Computed properties of WTeO6 (P-3)

This crystal was derived from TeO3 (R-3c) by replacing 50% of the Te by W in an ordered pattern, then rearranging the Te and W atoms into a pattern of space group P-3.

How was it computed?
Structure relaxed by r2SCAN in the program VASP. Also run on that structure: G0W0@PBE (VASP). Relaxed separately: PBEsol (VASP).

Computing times, on virtual CPUs of a shared AMD EPYC server
Method | k-points | One run
r2SCAN (VASP) | 5×5×2 | 3.1 min on 4 CPUs
PBEsol (VASP) | 5×5×2 | 2.5 min on 2 CPUs
SCAN (VASP) | 5×5×2 | 8.2 min on 2 CPUs
HLE17 (VASP) | 5×5×2 | 61 min on 1 CPU
HSE06 (VASP) | 3×3×1 | 4.6 min on 16 CPUs
HSEsol (VASP) | 3×3×1 | 4.8 min on 16 CPUs
G0W0@PBE (VASP) | 3×3×1 | 46 min on 16 CPUs
evGW0@r2SCAN (VASP) | 3×3×1 | 12 min on 16 CPUs
One run is the wall time to compute the 24-atom cell from scratch, at fixed geometry with those k-points, plus any analysis of its bands, orbitals and charges, which differs between methods.

The G0W0@PBE gap is rough, as its basis and k-mesh aren't fully converged. Spin-orbit coupling is left out of the properties listed below, though the crystal holds Te and W. Optical values are for the mean permittivity over polarisations, from direct transitions, broadened by 0.1 eV or more, and lack excitons, local fields and phonons. They have a k-mesh of their own (8×8×4), which can leave them a few per cent off. For G0W0@PBE they come from the transitions of r2SCAN, all moved by the difference between the direct gaps, which can jump by a few tenths of an eV where that gap changes its k-point or its bands. The onset of absorption is not the band gap. In tests on known crystals, it was typically 23% too low in PBEsol and 8% too low in r2SCAN.

Where are the atoms?
data_WTeO6
_symmetry_space_group_name_H-M 'P-3'
_symmetry_Int_Tables_number 147
_cell_length_a 5.064
_cell_length_b 5.064
_cell_length_c 13.112
_cell_angle_alpha 90
_cell_angle_beta 90
_cell_angle_gamma 120
loop_
_atom_site_label
_atom_site_fract_x
_atom_site_fract_y
_atom_site_fract_z
O1 0.3319 0.0408 0.582
O2 0.0039 0.3945 0.2527
O3 0.3347 0.2613 0.0849
Te1 0.3333 0.6667 0.337
W1 0 0 0
W2 0.6667 0.3333 0.1706
Te2 0 0 0.5

What is known of its stability?
At 0 K, the machine-learned potential MACE-MPA-0 finds no imaginary vibration at the zone centre.

What does the calculation predict?
Property | Method and value
Band gap (eV) | r2SCAN gives 2.10, G0W0@PBE gives 2.83, PBEsol gives 1.46
Formation energy (eV/atom) | r2SCAN gives −1.645, PBEsol gives −1.564
Volume per atom (Å³) | r2SCAN gives 12.13, PBEsol gives 12.34
Onset of strong absorption (10 per μm), in eV | r2SCAN gives 2.91, G0W0@PBE gives 3.61, PBEsol gives 2.44

In r2SCAN the gap is direct in this ordered cell; the valence edge is mainly O p. The self-consistent evGW0@r2SCAN in the program VASP gives a band gap of 3.16 eV.